Relaxed structures: SnGe9

A uniaxial stress strained SnGe9 along [1-100]. Positive strain is tensile. Indices refer to the conventional cell of the ordered crystal (R3m). On the cubic axes of the simpler crystal in which Ge and Sn aren't told apart, [1-100] is of the type <211>. The atoms and the rest of the lattice relaxed, so that the only stress is the imposed one.

SnGe9 (R3m), -1.2% uniaxial strain along [1-100], relaxed in PBEsol:
{"group": "Cm", "cell": {"a": 6.98, "b": 4.093, "c": 16.872, "beta": 97.76}, "sites": [["Ge", "2a", 0.0029, 0, 0.0075], ["Ge", "2a", 0.0509, 0, 0.1548], ["Ge", "2a", 0.1522, 0.5, 0.9594], ["Ge", "2a", 0.1986, 0, 0.5929], ["Ge", "2a", 0.2452, 0, 0.7392], ["Ge", "2a", 0.3, 0.5, 0.3976], ["Ge", "2a", 0.3479, 0.5, 0.5449], ["Ge", "2a", 0.4014, 0, 0.2025], ["Ge", "2a", 0.4494, 0, 0.3498], ["Sn", "2a", 0.1015, 0.5, 0.8015]]}

SnGe9 (R3m), -2.4% uniaxial strain along [1-100], relaxed in PBEsol:
{"group": "Cm", "cell": {"a": 6.895, "b": 4.11, "c": 16.886, "beta": 97.39}, "sites": [["Ge", "2a", 0.0036, 0, 0.0077], ["Ge", "2a", 0.0503, 0, 0.1547], ["Ge", "2a", 0.1515, 0.5, 0.9594], ["Ge", "2a", 0.1995, 0, 0.5929], ["Ge", "2a", 0.2438, 0, 0.7389], ["Ge", "2a", 0.3007, 0.5, 0.3977], ["Ge", "2a", 0.3473, 0.5, 0.5447], ["Ge", "2a", 0.4021, 0, 0.2027], ["Ge", "2a", 0.4488, 0, 0.3497], ["Sn", "2a", 0.1024, 0.5, 0.8018]]}

SnGe9 (R3m), -3.6% uniaxial strain along [1-100], relaxed in PBEsol:
{"group": "Cm", "cell": {"a": 6.81, "b": 4.128, "c": 16.896, "beta": 96.98}, "sites": [["Ge", "2a", 0.0043, 0, 0.0079], ["Ge", "2a", 0.0497, 0, 0.1546], ["Ge", "2a", 0.1508, 0.5, 0.9593], ["Ge", "2a", 0.2004, 0, 0.5929], ["Ge", "2a", 0.2424, 0, 0.7386], ["Ge", "2a", 0.3014, 0.5, 0.3978], ["Ge", "2a", 0.3468, 0.5, 0.5445], ["Ge", "2a", 0.4029, 0, 0.2028], ["Ge", "2a", 0.4481, 0, 0.3495], ["Sn", "2a", 0.1033, 0.5, 0.802]]}

SnGe9 (R3m), -3.6% uniaxial strain along [1-100], other dimensions held, relaxed in PBEsol:
{"group": "Cm", "cell": {"a": 6.811, "b": 4.076, "c": 16.837, "beta": 97.77}, "sites": [["Ge", "2a", 0.0031, 0, 0.0079], ["Ge", "2a", 0.0494, 0, 0.1545], ["Ge", "2a", 0.1498, 0.5, 0.9593], ["Ge", "2a", 0.2008, 0, 0.593], ["Ge", "2a", 0.2433, 0, 0.7385], ["Ge", "2a", 0.3015, 0.5, 0.3979], ["Ge", "2a", 0.3475, 0.5, 0.5444], ["Ge", "2a", 0.4025, 0, 0.2029], ["Ge", "2a", 0.4484, 0, 0.3495], ["Sn", "2a", 0.1038, 0.5, 0.8022]]}
